Relaxed structures: SrBaSb

In SrBaSb, every Sb atom was replaced by As or Bi. Each began in the structure of SrBaSb, and the atoms and the lattice relaxed within its symmetry.

SrBaSb (I4/mmm), relaxed in PBEsol (GPAW):
{"group": "I4/mmm", "cell": {"a": 4.985, "c": 18.29}, "sites": [["Ba", "4c", 0, 0.5, 0], ["Sb", "4e", 0, 0, 0.3615], ["Sr", "4e", 0, 0, 0.1812]]}

SrBaAs (I4/mmm), unstable to distortion according to a learned potential, relaxed in r2SCAN (VASP):
{"group": "I4/mmm", "cell": {"a": 4.871, "c": 17.533}, "sites": [["As", "4e", 0, 0, 0.3617], ["Ba", "4c", 0, 0.5, 0], ["Sr", "4e", 0, 0, 0.1843]]}

SrBaAs (I4/mmm), unstable to distortion according to a learned potential, relaxed in PBEsol (GPAW):
{"group": "I4/mmm", "cell": {"a": 4.799, "c": 17.389}, "sites": [["As", "4e", 0, 0, 0.362], ["Ba", "4c", 0, 0.5, 0], ["Sr", "4e", 0, 0, 0.1842]]}

SrBaBi (I4/mmm), relaxed in r2SCAN (VASP):
{"group": "I4/mmm", "cell": {"a": 5.154, "c": 18.729}, "sites": [["Ba", "4c", 0, 0.5, 0], ["Bi", "4e", 0, 0, 0.3611], ["Sr", "4e", 0, 0, 0.1808]]}

SrBaBi (I4/mmm), held on the lattice of SrBaSb, relaxed in r2SCAN (VASP):
{"group": "I4/mmm", "cell": {"a": 5.085, "c": 18.489}, "sites": [["Ba", "4c", 0, 0.5, 0], ["Bi", "4e", 0, 0, 0.3606], ["Sr", "4e", 0, 0, 0.1804]]}

SrBaBi (I4/mmm), held on the lattice of SrBaSb, relaxed in PBEsol (GPAW):
{"group": "I4/mmm", "cell": {"a": 4.982, "c": 18.296}, "sites": [["Ba", "4c", 0, 0.5, 0], ["Bi", "4e", 0, 0, 0.3605], ["Sr", "4e", 0, 0, 0.1802]]}
